Crystal record: MgSiO3 (Imm2)

The starting structure is that of Ga2O3 (C2/m), with Ga replaced by equal parts of Mg and Si in one ordered arrangement.

PBE: plane-wave DFT (VASP), gave the structure
SevenNet-l3i5: machine-learned potential, relaxed for itself

Computing times, on virtual CPUs of a shared server
Method | k-points | One run
PBE (VASP) | 9×9×9 | 2.4 min on 2 CPUs
MS2 (VASP) | 9×9×9 | 4.4 min on 2 CPUs
B3LYP (VASP) | 5×5×5 | 9 min on 16 CPUs
SevenNet-l3i5 | n/a | 1 s on 1 CPU
One run is the wall time to compute the 10-atom cell from scratch, at fixed geometry with those k-points, plus any analysis of its bands, orbitals and charges, which differs between methods.

The crystal is orthorhombic (Imm2). Its primitive cell in POSCAR format:
MgSiO3
1.0
0 2.8274 0
-2.1207 0 5.4907
6.0295 -1.4137 -0.8261
O Mg Si
6 2 2
Direct
0.4851 0.1462 0.9701
0.5373 0.6911 0.0746
0.15 0.5071 0.3
0.8149 0.4761 0.6299
0.7627 0.9166 0.5254
0.15 0.1072 0.3
0.3801 0.7516 0.7603
0.9199 0.2913 0.8397
0.65 0.3022 0.3
0.15 0.8105 0.3

Mg has 4 O at 2.00 to 2.11 Å; Si has 6 O at 1.75 to 1.86 Å.

Property | Method and value
Formation energy (eV/atom) | PBE gives −2.576, SevenNet-l3i5 gives −2.567
Bulk modulus (GPa) | SevenNet-l3i5 gives 156

A sample of this composition has been made, with a cell that fits Pnma (Fukui et al., 2016).

At 0 K, SevenNet-l3i5 finds no imaginary vibration in a supercell of 20 atoms.